Orthorhombic Zr4AgAu3Zn4 from first principles

This crystal was modelled from HfAgZn (P-6m2) by replacing Hf by Zr, then replacing 75% of the Ag by Au in an ordered pattern.

Method
The DFT code relaxed the cell in r2SCAN, with the DFT code's soft PAW datasets, plane waves to 500 eV, Gaussian smearing of 0.1 eV. A copy was also relaxed with PBEsol and the machine-learned potential SevenNet-0.

Computing times, on virtual CPUs of a shared AMD EPYC server
Method | k-points | One run
r2SCAN | 8×8×8 | 2.2 min on 2 CPUs
PBEsol | 8×8×8 | 2.5 min on 1 CPU
SevenNet-0 | n/a | under 1 s on 1 CPU
One run is the wall time to compute the 12-atom cell from scratch, at fixed geometry with those k-points, plus any analysis of its bands, orbitals and charges, which differs between methods.

The density of states is a broadened average over interpolated bands, and can be 20% or more from the value at the Fermi level itself.

Structure
data_Zr4AgAu3Zn4
_symmetry_space_group_name_H-M 'Imm2'
_symmetry_Int_Tables_number 44
_cell_length_a 4.535
_cell_length_b 11.908
_cell_length_c 7.861
_cell_angle_alpha 90
_cell_angle_beta 90
_cell_angle_gamma 90
loop_
_atom_site_label
_atom_site_fract_x
_atom_site_fract_y
_atom_site_fract_z
Zn1 0 0.247 0.3333
Zn2 0 0.5 0.3357
Zn3 0 0 0.3315
Au1 0 0.2526 0.6665
Au2 0 0 0.6667
Ag1 0.5 0 0.1669
Zr1 0 0.3762 0.0029
Zr2 0 0.1275 0.997

Properties
Formation energy (eV/atom): r2SCAN gives −0.426, PBEsol gives −0.438, SevenNet-0 gives −0.386
Volume per atom (Å³): r2SCAN gives 17.69, PBEsol gives 17.19, SevenNet-0 gives 18.43
Bulk modulus (GPa): PBEsol gives 133, SevenNet-0 gives 115
Density of states within 0.4 eV of E_F (states/eV per atom): r2SCAN gives 0.57, PBEsol gives 0.55
Shear modulus (GPa): PBEsol gives 56, SevenNet-0 gives 22
Debye temperature from elasticity (K): PBEsol gives 295, SevenNet-0 gives 190

It has no band gap in r2SCAN.

Stability
At 0 K, r2SCAN finds no imaginary vibration at the zone centre, though SevenNet-0 finds a vibration that is very soft or unstable.